Relaxed structures: Cu2TeSe

The amount of Cl in Cu2TeSe was varied, by putting it in place of one Se atom (site 3 of 3) in cells of 36 and 24 atoms. In each cell the atoms and the lattice relaxed.

Cu2TeSe (P3m1), relaxed in LDA (GPAW):
{"group": "P3m1", "cell": {"a": 3.947, "c": 17.973}, "sites": [["Cu", "1b", "1/3", "2/3", 0.1134], ["Cu", "1b", "1/3", "2/3", 0.3938], ["Cu", "1b", "1/3", "2/3", 0.7065], ["Cu", "1c", "2/3", "1/3", 0.1953], ["Cu", "1c", "2/3", "1/3", 0.6247], ["Cu", "1c", "2/3", "1/3", 0.9079], ["Se", "1a", 0, 0, 0.075], ["Se", "1a", 0, 0, 0.5848], ["Se", "1a", 0, 0, 0.9373], ["Te", "1a", 0, 0, 0.4384], ["Te", "1b", "1/3", "2/3", 0.256], ["Te", "1c", "2/3", "1/3", 0.7669]]}

Cl substituting for Se (site 3 of 3) in Cu2TeSe (P3m1), 11.1% Cl, relaxed in LDA (GPAW):
{"group": "P31m", "cell": {"a": 6.82, "c": 18.148}, "sites": [["Cl", "1a", 0, 0, 0.0855], ["Cu", "3c", 0, 0.3281, 0.7042], ["Cu", "3c", 0, 0.3327, 0.394], ["Cu", "3c", 0, 0.3364, 0.1163], ["Cu", "3c", 0, 0.6589, 0.1993], ["Cu", "3c", 0, 0.6652, 0.6242], ["Cu", "3c", 0, 0.6659, 0.9062], ["Se", "1a", 0, 0, 0.5852], ["Se", "1a", 0, 0, 0.9184], ["Se", "2b", "1/3", "2/3", 0.0751], ["Se", "2b", "1/3", "2/3", 0.5836], ["Se", "2b", "1/3", "2/3", 0.9376], ["Te", "1a", 0, 0, 0.4398], ["Te", "2b", "1/3", "2/3", 0.4387], ["Te", "3c", 0, 0.3273, 0.2578], ["Te", "3c", 0, 0.6617, 0.7651]]}

Cl substituting for Se (site 3 of 3) in Cu2TeSe (P3m1), 16.7% Cl, relaxed in LDA (GPAW):
24
Lattice="-1.9624 -3.399 0 3.9248 0 0 0 0 37.0337" pbc="T T T"
Cl 0 0 1.806
Cu 1.962 -1.133 2.534
Cu 0 -2.266 4.087
Te 1.962 -1.133 5.089
Cu 1.962 -1.133 7.56
Te 0 0 8.394
Se 0 0 11.014
Cu 0 -2.266 11.75
Cu 1.962 -1.133 13.207
Te 0 -2.266 14.306
Cu 0 -2.266 16.84
Se 0 0 17.375
Se 0 0 19.847
Cu 1.962 -1.133 20.558
Cu 0 -2.266 22.016
Te 1.962 -1.133 23.122
Cu 1.962 -1.133 25.6
Te 0 0 26.428
Se 0 0 29.086
Cu 0 -2.266 29.818
Cu 1.962 -1.133 31.251
Te 0 -2.266 32.384
Cu 0 -2.266 34.932
Se 0 0 35.399
